ScTi4Cu (P4/mmm)

This crystal was modelled from ScZr4Cu (P4/mmm) by replacing Zr by Ti.

How was it computed?
Our DFT code relaxed the cell in r2SCAN, with our DFT code's soft PAW datasets, plane waves to 500 eV, Gaussian smearing of 0.1 eV. A copy was also relaxed with PBEsol (our DFT code).

Computing times, on virtual CPUs of a shared AMD EPYC server
Method | k-points | One run
r2SCAN (our DFT code) | 13×13×3 | 34 s on 1 CPU
PBEsol (our DFT code) | 13×13×3 | 25 s on 1 CPU
r2SCAN+SOC (our DFT code) | 13×13×3 | 76 s on 1 CPU
MS0 (VASP) | 13×13×3 | not given
HSE06 (our DFT code) | 11×11×3 | 38 s on 4 CPUs
HSE03 (our DFT code) | 11×11×3 | 33 s on 4 CPUs
One run is the wall time to compute the 6-atom cell from scratch, at fixed geometry with those k-points, plus any analysis of its bands, orbitals and charges, which differs between methods.

The plasma energy is the unscreened one, from the bands' slopes on the Fermi surface, which was sampled on a fine grid of its own, and not on the k-mesh. It is not the plasmon's energy, which is shifted by transitions between bands. Among metals that have been measured, Drude fits to optical data mostly come within 10% of such values for simple and noble metals. They are up to about 40% lower for transition metals and their compounds, and lower still for strongly correlated ones. The mean over directions is a root mean square. The resistivity is only the part that phonons cause in a perfect, ordered crystal, by the Boltzmann equation with harmonic phonons and no thermal expansion. In tests, half of 74 compounds measured 1.1 to 2 times r2SCAN's value, or 1.2 to 2.1 times PBEsol's, in part from their defects. A quarter measured more, carbides often several times as much, and a few about a third less than was computed. With a mean free path under about 3 nm a real metal's resistivity begins to saturate. That is left out, and may be why PBEsol puts titanium's and vanadium's about 25% high. Vanadium's is 60% high in r2SCAN, which makes its coupling too strong. The mean over directions is the inverse of the mean conductivity, and is near a polycrystal's value.

Where are the atoms?
The crystal is tetragonal, P4/mmm (No. 123), with a = 2.896 Å, c = 12.492 Å. Its sites are Sc 1a (0, 0, 0); Cu 1d (1/2, 1/2, 1/2); Ti 2g (0, 0, 0.3605), 2h (1/2, 1/2, 0.2066).

What does the calculation predict?
Property | r2SCAN | PBEsol
Formation energy (eV/atom) | −0.012 | −0.011
Volume per atom (Å³) | 17.46 | 16.84
Resistivity from phonons at 300 K (mean over directions), in μΩ cm | 63.2 | 72.9
Drude plasma energy (mean over directions), in eV | 2.94 | 3.03

It has no band gap in r2SCAN, and the states at the Fermi level are mainly Ti d and Sc d. It has none in HSE06 or HSE03 either.

What is known of its stability?
At 0 K, r2SCAN finds no imaginary vibration in a supercell of 192 atoms.